Relaxed structures: AlBN2

In AlBN2, every N atom was replaced by P or As. Each began in the structure of AlBN2, and the atoms and the lattice relaxed within its symmetry.

AlBN2 (P-4m2), relaxed in PBE+D4 (CP2K):
{"group": "P-4m2", "cell": {"a": 2.794, "c": 4.105}, "sites": [["Al", "1a", 0, 0, 0], ["B", "1c", 0.5, 0.5, 0.5], ["N", "2g", 0, 0.5, 0.7112]]}

AlBAs2 (P-4m2), relaxed in PBE+D4 (CP2K):
{"group": "P-4m2", "cell": {"a": 3.64, "c": 5.412}, "sites": [["Al", "1a", 0, 0, 0], ["As", "2g", 0, 0.5, 0.7116], ["B", "1c", 0.5, 0.5, 0.5]]}
